Computed properties of Cd3Mg3S5Se (Pmm2)

Cd3Mg3S5Se was derived from Cd3Zn3S5Se (Pmm2; itself made from CdS by substitution) by replacing Zn by Mg.

PBEsol: plane-wave DFT, gave the structure
HSEsol: hybrid DFT, at the PBEsol geometry
r2SCAN+SOC: meta-GGA DFT, at the PBEsol geometry
SevenNet-0: machine-learned potential, relaxed for itself

Computing times, on virtual CPUs of a shared Intel Xeon (Granite Rapids) server
Method | k-points | One run
PBEsol | 8×6×3 | 4.1 min on 1 CPU
r2SCAN+SOC | 8×6×3 | 8.3 min on 4 CPUs
HSEsol | 5×3×2 | 2.4 min on 4 CPUs
SevenNet-0 | n/a | under 1 s on 1 CPU
One run is the wall time to compute the 12-atom cell from scratch, at fixed geometry with those k-points, plus any analysis of its bands, orbitals and charges, which differs between methods.

The formation energy's elemental references include the S8 molecule.

The crystal is orthorhombic (Pmm2). Its primitive cell in extended XYZ format, in Å:
12
Lattice="3.7801 0 0 0 5.3409 0 0 0 11.3525" pbc="T T T"
S 0 2.67 11.331
S 0 2.67 3.892
S 1.89 0 5.63
S 0 2.67 7.495
S 1.89 0 9.482
Mg 0 0 11.27
Mg 0 0 3.877
Mg 1.89 2.67 5.666
Se 1.89 0 1.896
Cd 1.89 2.67 1.934
Cd 0 0 7.543
Cd 1.89 2.67 9.45

At 0 K, PBEsol finds no imaginary vibration at the zone centre.

Band gap (eV): PBEsol gives 0.60, HSEsol gives 1.54, r2SCAN+SOC gives 1.21
Formation energy (eV/atom): PBEsol gives −0.978, SevenNet-0 gives −0.920
Volume per atom (Å³): PBEsol gives 19.10, SevenNet-0 gives 19.95
Bulk modulus (GPa): PBEsol gives 79, SevenNet-0 gives 69
Harmonic-mean electron mass (m_e): PBEsol gives 0.248
Shear modulus (GPa): PBEsol gives 43, SevenNet-0 gives 28
Debye temperature from elasticity (K): PBEsol gives 373, SevenNet-0 gives 308
Highest TO phonon at Γ (cm⁻¹): PBEsol gives 330, SevenNet-0 gives 311

In PBEsol the gap is indirect; the valence edge is mainly S p and Se p; the conduction edge is mainly Cd s.